Computed properties of Sr2Au2Zn3Si3 (C2)

This crystal was built from SrAuZn3 (I4mm) by replacing 50% of the Zn by Si in an ordered pattern.

How was it computed?
We optimised the atoms and lattice with plane-wave PBEsol in our DFT code, keeping the symmetry. For comparison we relaxed it with the hybrid HSE06 (our DFT code) and the hybrid HSE12+SOC (our DFT code).

Computing times, on virtual CPUs of a shared AMD EPYC server
Method | k-points | One run
PBEsol (our DFT code) | 5×6×6 | 73 s on 1 CPU
r2SCAN (our DFT code) | 5×6×6 | 64 s on 1 CPU
HSE12+SOC (our DFT code) | 5×6×6 | 5.2 min on 16 CPUs
HSE06 (our DFT code) | 5×6×6 | 86 s on 6 CPUs
One run is the wall time to compute the 10-atom cell from scratch, at fixed geometry with those k-points, plus any analysis of its bands, orbitals and charges, which differs between methods.

A machine-learned potential finds that this structure, once disturbed, distorts and gains at least 8 meV per atom. HSE06 tends to make a metal's bands too wide and its moments too large, so a GGA is often nearer to measurement. HSE12+SOC tends to make a metal's bands too wide and its moments too large, so a GGA is often nearer to measurement. HSE12 is a refit of the screened hybrid HSE06, with more exact exchange. The density of states is a broadened average over interpolated bands, and can be 20% or more from the value at the Fermi level itself.

Where are the atoms?
The crystal is monoclinic (C2). Its primitive cell in JSON:
{"lattice_angstrom": [[-4.2593, 4.2753, 0.0], [-4.2773, -4.2932, 0.0], [2.1386, 2.1466, 5.3188]], "species": ["Zn", "Zn", "Zn", "Si", "Si", "Si", "Sr", "Sr", "Au", "Au"], "fractional": [[0.5015, 0.1183, 0.2411], [0.9985, 0.6229, 0.2411], [0.25, 0.5001, 0.5002], [0.75, 0.502, 0.5041], [0.25, 0.0018, 0.5035], [0.75, 0.9964, 0.4928], [0.0004, 0.0037, 0.0126], [0.4996, 0.5089, 0.0126], [0.9927, 0.3696, 0.7555], [0.5073, 0.886, 0.7555]]}

What does the calculation predict?
Property | PBEsol | HSE06 | HSE12+SOC
Formation energy (eV/atom) | −0.392 | −0.320 | n/a
Volume per atom (Å³) | 19.45 | 20.23 | 20.09
Density of states within 0.4 eV of E_F (states/eV per atom) | 0.35 | 0.30 | 0.28

It has no band gap in PBEsol. It has none in HSE12+SOC or HSE06 either. Local-orbital vdW-DF in the program SIESTA disagrees on the volume per atom, giving 21.81 Å³.

What is known of its stability?
At 0 K, PBEsol finds it unstable, with imaginary vibration at the zone centre (down to 30i cm⁻¹).